Relaxed structures: Pt6Ni5Si

Films of Pt6Ni5Si with (010) faces were cut to different thicknesses. Each has the bulk's composition, and bare surfaces. Indices refer to the conventional cell of the ordered crystal (Cmmm). The in-plane lattice was held at the bulk's, and all atoms relaxed.

Pt6Ni5Si (Cmmm), spin-polarized, relaxed in r2SCAN+rVV10:
{"group": "Cmmm", "cell": {"a": 3.854, "b": 11.557, "c": 7.001}, "sites": [["Ni", "2a", 0, 0, 0], ["Ni", "4i", 0, 0.3367, 0], ["Ni", "4j", 0, 0.3285, 0.5], ["Pt", "4l", 0, 0.5, 0.263], ["Pt", "8n", 0, 0.1658, 0.2517], ["Si", "2d", 0, 0, 0.5]]}

The (010) surface of Pt6Ni5Si (Cmmm), 5.8 Å film, spin-polarized, relaxed in r2SCAN:
12
Lattice="7.0286 0 0 0 3.8663 0 0 0 16.9736" pbc="T T F"
Ni 3.514 0 6.38
Pt 1.845 1.933 6.63
Pt 5.184 1.933 6.63
Ni 0 0 6.754
Pt 1.926 0 8.487
Pt 5.103 0 8.487
Ni 0 1.933 8.487
Si 3.514 1.933 8.487
Ni 0 0 10.22
Pt 1.845 1.933 10.344
Pt 5.184 1.933 10.344
Ni 3.514 0 10.594

The (010) surface of Pt6Ni5Si (Cmmm), 5.8 Å film, spin-polarized, relaxed in PBEsol:
12
Lattice="7.0009 0 0 0 3.8349 0 0 0 16.9736" pbc="T T F"
Ni 3.5 0 6.445
Pt 1.831 1.917 6.634
Pt 5.17 1.917 6.634
Ni 0 0 6.772
Pt 1.893 0 8.487
Pt 5.108 0 8.487
Ni 0 1.917 8.487
Si 3.5 1.917 8.487
Ni 0 0 10.202
Pt 1.831 1.917 10.34
Pt 5.17 1.917 10.34
Ni 3.5 0 10.529

The (010) surface of Pt6Ni5Si (Cmmm), 5.8 Å film, spin-polarized, relaxed in r2SCAN+rVV10:
12
Lattice="7.0008 0 0 0 3.8541 0 0 0 16.9736" pbc="T T F"
Ni 3.5 0 6.383
Pt 1.832 1.927 6.63
Pt 5.169 1.927 6.63
Ni 0 0 6.751
Pt 1.915 0 8.487
Pt 5.086 0 8.487
Ni 0 1.927 8.487
Si 3.5 1.927 8.487
Ni 0 0 10.223
Pt 1.832 1.927 10.344
Pt 5.169 1.927 10.344
Ni 3.5 0 10.591

The (010) surface of Pt6Ni5Si (Cmmm), 11.5 Å film, spin-polarized, relaxed in r2SCAN:
24
Lattice="7.0286 0 0 0 3.8663 0 0 0 22.7346" pbc="T T F"
Ni 3.514 0 6.386
Pt 1.872 1.933 6.611
Pt 5.157 1.933 6.611
Ni 0 0 6.719
Ni 0 1.933 8.413
Pt 1.88 0 8.465
Pt 5.148 0 8.465
Si 3.514 1.933 8.514
Ni 0 0 10.348
Pt 1.752 1.933 10.388
Pt 5.277 1.933 10.388
Ni 3.514 0 10.475
Pt 1.752 0 12.346
Pt 5.277 0 12.346
Ni 3.514 1.933 12.26
Ni 0 1.933 12.387
Si 3.514 0 14.22
Ni 0 0 14.322
Pt 1.88 1.933 14.269
Pt 5.148 1.933 14.269
Ni 0 1.933 16.016
Pt 1.872 0 16.124
Pt 5.157 0 16.124
Ni 3.514 1.933 16.348

The (010) surface of Pt6Ni5Si (Cmmm), 11.5 Å film, spin-polarized, relaxed in PBEsol:
24
Lattice="7.0009 0 0 0 3.8349 0 0 0 22.7346" pbc="T T F"
Ni 3.5 0 6.507
Pt 1.827 1.917 6.632
Pt 5.173 1.917 6.632
Ni 0 0 6.748
Pt 1.849 0 8.495
Pt 5.152 0 8.495
Ni 0 1.917 8.46
Si 3.5 1.917 8.496
Ni 0 0 10.355
Pt 1.748 1.917 10.402
Pt 5.253 1.917 10.402
Ni 3.5 0 10.473
Pt 1.748 0 12.332
Pt 5.253 0 12.332
Ni 3.5 1.917 12.261
Ni 0 1.917 12.379
Si 3.5 0 14.239
Pt 1.849 1.917 14.24
Pt 5.152 1.917 14.24
Ni 0 0 14.274
Ni 0 1.917 15.987
Pt 1.827 0 16.103
Pt 5.173 0 16.103
Ni 3.5 1.917 16.228

The (010) surface of Pt6Ni5Si (Cmmm), 11.5 Å film, spin-polarized, relaxed in r2SCAN+rVV10:
24
Lattice="7.0008 0 0 0 3.8541 0 0 0 22.7346" pbc="T T F"
Ni 3.5 0 6.402
Pt 1.858 1.927 6.621
Pt 5.143 1.927 6.621
Ni 0 0 6.724
Ni 0 1.927 8.426
Pt 1.868 0 8.474
Pt 5.132 0 8.474
Si 3.5 1.927 8.522
Ni 0 0 10.352
Pt 1.743 1.927 10.393
Pt 5.258 1.927 10.393
Ni 3.5 0 10.477
Pt 1.743 0 12.342
Pt 5.258 0 12.342
Ni 3.5 1.927 12.258
Ni 0 1.927 12.383
Si 3.5 0 14.212
Ni 0 0 14.309
Pt 1.868 1.927 14.26
Pt 5.132 1.927 14.26
Ni 0 1.927 16.011
Pt 1.858 0 16.114
Pt 5.143 0 16.114
Ni 3.5 1.927 16.332

The (010) surface of Pt6Ni5Si (Cmmm), 17.3 Å film, spin-polarized, relaxed in r2SCAN:
36
Lattice="7.0286 0 0 0 3.8663 0 0 0 28.4955" pbc="T T F"
Ni 3.514 0 6.364
Pt 1.874 1.933 6.588
Pt 5.154 1.933 6.588
Ni 0 0 6.693
Pt 1.876 0 8.444
Pt 5.153 0 8.444
Ni 0 1.933 8.386
Si 3.514 1.933 8.491
Ni 0 0 10.336
Ni 3.514 0 10.449
Pt 1.757 1.933 10.367
Pt 5.272 1.933 10.367
Pt 1.763 0 12.322
Pt 5.266 0 12.322
Ni 3.514 1.933 12.251
Ni 0 1.933 12.372
Ni 0 0 14.248
Si 3.514 0 14.248
Pt 1.865 1.933 14.248
Pt 5.164 1.933 14.248
Ni 0 1.933 16.123
Pt 1.763 0 16.174
Pt 5.266 0 16.174
Ni 3.514 1.933 16.245
Ni 3.514 0 18.047
Pt 1.757 1.933 18.129
Pt 5.272 1.933 18.129
Ni 0 0 18.16
Si 3.514 1.933 20.004
Pt 1.876 0 20.051
Pt 5.153 0 20.051
Ni 0 1.933 20.109
Ni 0 0 21.803
Pt 1.874 1.933 21.907
Pt 5.154 1.933 21.907
Ni 3.514 0 22.132

The (010) surface of Pt6Ni5Si (Cmmm), 17.3 Å film, spin-polarized, relaxed in PBEsol:
36
Lattice="7.0009 0 0 0 3.8349 0 0 0 28.4955" pbc="T T F"
Ni 3.5 0 6.503
Pt 1.83 1.917 6.632
Pt 5.171 1.917 6.632
Ni 0 0 6.751
Pt 1.852 0 8.494
Pt 5.149 0 8.494
Ni 0 1.917 8.464
Si 3.5 1.917 8.494
Ni 0 0 10.357
Pt 1.751 1.917 10.4
Pt 5.25 1.917 10.4
Ni 3.5 0 10.475
Pt 1.75 0 12.333
Pt 5.251 0 12.333
Ni 3.5 1.917 12.261
Ni 0 1.917 12.381
Ni 0 0 14.248
Si 3.5 0 14.248
Pt 1.847 1.917 14.248
Pt 5.154 1.917 14.248
Ni 0 1.917 16.115
Pt 1.75 0 16.163
Pt 5.251 0 16.163
Ni 3.5 1.917 16.235
Ni 3.5 0 18.02
Ni 0 0 18.139
Pt 1.751 1.917 18.096
Pt 5.25 1.917 18.096
Pt 1.852 0 20.002
Pt 5.149 0 20.002
Ni 0 1.917 20.031
Si 3.5 1.917 20.001
Ni 0 0 21.744
Pt 1.83 1.917 21.863
Pt 5.171 1.917 21.863
Ni 3.5 0 21.993

The (010) surface of Pt6Ni5Si (Cmmm), 17.3 Å film, spin-polarized, relaxed in r2SCAN+rVV10:
36
Lattice="7.0008 0 0 0 3.8541 0 0 0 28.4955" pbc="T T F"
Ni 3.5 0 6.391
Pt 1.859 1.927 6.608
Pt 5.141 1.927 6.608
Ni 0 0 6.707
Ni 0 1.927 8.412
Pt 1.863 0 8.464
Pt 5.137 0 8.464
Si 3.5 1.927 8.509
Ni 0 0 10.35
Pt 1.749 1.927 10.382
Pt 5.252 1.927 10.382
Ni 3.5 0 10.461
Pt 1.755 0 12.328
Pt 5.246 0 12.328
Ni 3.5 1.927 12.26
Ni 0 1.927 12.373
Ni 0 0 14.248
Si 3.5 0 14.248
Pt 1.849 1.927 14.248
Pt 5.152 1.927 14.248
Ni 0 1.927 16.122
Pt 1.755 0 16.167
Pt 5.246 0 16.167
Ni 3.5 1.927 16.235
Ni 3.5 0 18.034
Ni 0 0 18.146
Pt 1.749 1.927 18.113
Pt 5.252 1.927 18.113
Pt 1.863 0 20.032
Pt 5.137 0 20.032
Si 3.5 1.927 19.987
Ni 0 1.927 20.084
Ni 0 0 21.788
Pt 1.859 1.927 21.887
Pt 5.141 1.927 21.887
Ni 3.5 0 22.104
